Relaxed structures: Mg2Hg2ZnTe5

Films of Mg2Hg2ZnTe5 with (010) faces were cut to different thicknesses. Each has the bulk's composition, and bare surfaces. Indices refer to the conventional cell of the ordered crystal (Cm). The in-plane lattice was held at the bulk's, and all atoms relaxed.

The (010) surface of Mg2Hg2ZnTe5 (Cm), 4.5 Å film, relaxed in PBEsol (VASP):
20
Lattice="13.5656 -0.0001 0 -3.0747 10.6457 0 0 0 15.2623" pbc="T T F"
Te 3.293 3.618 6.049
Te -1.477 10.026 6.154
Te 4.694 7.99 6.306
Te 9.413 1.6 6.365
Te 10.687 5.634 6.376
Mg 3.484 1.103 7.153
Mg 4.922 5.429 7.32
Hg -1.039 7.517 7.261
Zn 11.103 3.292 7.384
Hg 6.606 9.681 7.418
Hg 1.361 4.359 7.844
Mg 13.242 0.106 7.943
Zn 2.783 8.615 7.878
Hg 7.281 2.194 8.001
Mg 8.729 6.426 8.109
Te 5.441 0.311 8.887
Te 1.093 6.923 8.898
Te -0.551 2.667 8.956
Te 6.843 4.703 9.108
Te 8.538 8.94 9.213

The (010) surface of Mg2Hg2ZnTe5 (Cm), 6.8 Å film, relaxed in PBEsol (VASP):
30
Lattice="13.5656 -0.0001 0 -3.0747 10.6457 0 0 0 17.5247" pbc="T T F"
Te 2.977 3.673 6.204
Te 9.191 1.717 6.297
Te 10.542 5.68 6.34
Te -1.586 10.125 6.307
Te 4.312 8.071 6.415
Mg 3.592 1.102 6.928
Mg 4.922 5.448 6.933
Hg -1.075 7.513 7.031
Hg 6.45 9.709 7.005
Zn 11.085 3.286 7.1
Te 5.524 0.4 8.762
Hg 7.898 2.047 8.762
Te -0.608 2.648 8.762
Hg 1.928 4.13 8.762
Te 6.847 4.743 8.762
Mg 9.236 6.205 8.762
Te 1.032 6.875 8.762
Zn 3.177 8.457 8.762
Te 8.477 8.921 8.762
Mg -2.839 10.595 8.762
Zn 11.085 3.286 10.425
Hg -1.075 7.513 10.493
Hg 6.45 9.709 10.519
Mg 3.592 1.102 10.596
Mg 4.922 5.448 10.592
Te 4.312 8.071 11.109
Te 9.191 1.717 11.228
Te 10.542 5.68 11.185
Te -1.586 10.125 11.218
Te 2.977 3.673 11.321

The (010) surface of Mg2Hg2ZnTe5 (Cm), 9.0 Å film, relaxed in PBEsol (VASP):
40
Lattice="13.5656 -0.0001 0 -3.0747 10.6457 0 0 0 19.787" pbc="T T F"
Te 3.032 3.68 6.146
Te -1.589 10.134 6.202
Te 9.216 1.685 6.266
Te 10.609 5.664 6.261
Te 4.352 8.065 6.394
Mg 3.458 1.152 7.121
Hg -1.113 7.562 7.091
Zn 11.022 3.298 7.19
Mg 4.814 5.476 7.199
Hg 6.435 9.72 7.153
Hg 1.591 4.207 8.463
Mg -2.962 10.607 8.544
Hg 7.709 2.081 8.571
Mg 9.207 6.269 8.567
Zn 3.103 8.494 8.629
Te 0.952 6.941 8.843
Te 5.44 0.39 8.872
Te -0.742 2.635 8.912
Te 6.859 4.786 8.9
Te 8.411 8.934 8.921
Te 9.272 1.618 10.944
Te 3.166 3.611 10.866
Te 10.685 5.712 10.915
Te 4.503 7.957 10.875
Te -1.461 10.109 10.887
Mg 3.962 0.946 11.22
Zn 11.423 3.171 11.158
Mg 5.358 5.284 11.243
Hg -0.612 7.404 11.216
Hg 6.836 9.53 11.324
Mg 13.135 0.153 12.588
Hg 1.19 4.397 12.634
Zn 2.702 8.621 12.597
Hg 7.207 2.239 12.696
Mg 8.704 6.475 12.666
Te 12.672 2.742 13.393
Te 5.364 0.341 13.526
Te 0.896 7.008 13.521
Te 6.732 4.811 13.585
Te 8.277 9.003 13.641
